Crystal record: Pb4Zr3O10 (I4/mmm)

This crystal was derived from Sr4Zr3O10 (I4/mmm) by replacing Sr by Pb.

We optimised the atoms and lattice with plane-wave r2SCAN in VASP, keeping the symmetry. We then ran the hybrid HSE06 (VASP) on the result. For comparison we relaxed it with PBEsol (VASP).

Computing times, on virtual CPUs of a shared Intel Xeon server
Method | k-points | One run
r2SCAN (VASP) | 5×5×5 | 3.6 min on 4 CPUs
PBEsol (VASP) | 5×5×5 | 4.2 min on 2 CPUs
mBJ (VASP) | 5×5×5 | 7.2 min on 2 CPUs
TASK (VASP) | 5×5×5 | 4.2 min on 2 CPUs
HSE06 (VASP) | 3×3×3 | 12 min on 16 CPUs
One run is the wall time to compute the 17-atom cell from scratch, at fixed geometry with those k-points, plus any analysis of its bands, orbitals and charges, which differs between methods.

A machine-learned potential finds that this structure, once disturbed, distorts and gains at least 49 meV per atom. Spin-orbit coupling is left out of the properties listed below, though the crystal holds Pb. Optical values are for the mean permittivity over polarisations, from direct transitions, broadened by 0.1 eV or more, and lack excitons, local fields and phonons. They have a k-mesh of their own (8×8×8), which can leave them a few per cent off. For HSE06 they come from the transitions of r2SCAN, all moved by the difference between the direct gaps, which can jump by a few tenths of an eV where that gap changes its k-point or its bands. In tests on transparent crystals, the index at 589 nm was typically 11% too high in PBEsol and 6% too high in r2SCAN, and 3 or 4% off with the hybrid HSE06. In tests on known crystals, the index and extinction at 193 nm were typically 0.1 off, and at times 0.6. A method whose gap is too narrow can find absorption in a crystal that is really transparent at that wavelength.

The crystal is tetragonal (I4/mmm). Its primitive cell in extended XYZ format, in Å:
17
Lattice="0 0 4.1586 -4.1586 0 0 2.0793 -14.6917 2.0793" pbc="T T T"
O 0 0 2.079
O -2.079 0 0
O -2.079 -12.609 2.079
O 0 -2.082 4.159
O -2.079 -8.405 2.079
O 0 -6.287 4.159
O -2.079 -10.571 4.159
O 0 -4.12 2.079
O 0 -10.571 2.079
O -2.079 -4.12 4.159
Pb -2.079 -6.071 2.079
Pb 0 -8.621 4.159
Pb -2.079 -2.065 2.079
Pb 0 -12.627 4.159
Zr 0 0 0
Zr -2.079 -10.527 2.079
Zr 0 -4.165 4.159

Property | r2SCAN | HSE06 | PBEsol
Band gap (eV) | 2.56 | 3.15 | 2.09
Formation energy (eV/atom) | −2.509 | n/a | −2.336
Volume per atom (Å³) | 14.95 | n/a | 14.73
Reflectance at 589 nm (%) | 20.9 | 18.8 | 25.7
Refractive index at 589 nm | 2.69 | 2.53 | 3.05
Extinction coefficient at 193 nm | 1.98 | 1.53 | 2.05

In r2SCAN the gap is direct; the valence edge is mainly O p and Pb s; the conduction edge is mainly Pb p.

At 0 K, PBEsol finds it unstable, with imaginary vibration at the zone centre (down to 120i cm⁻¹).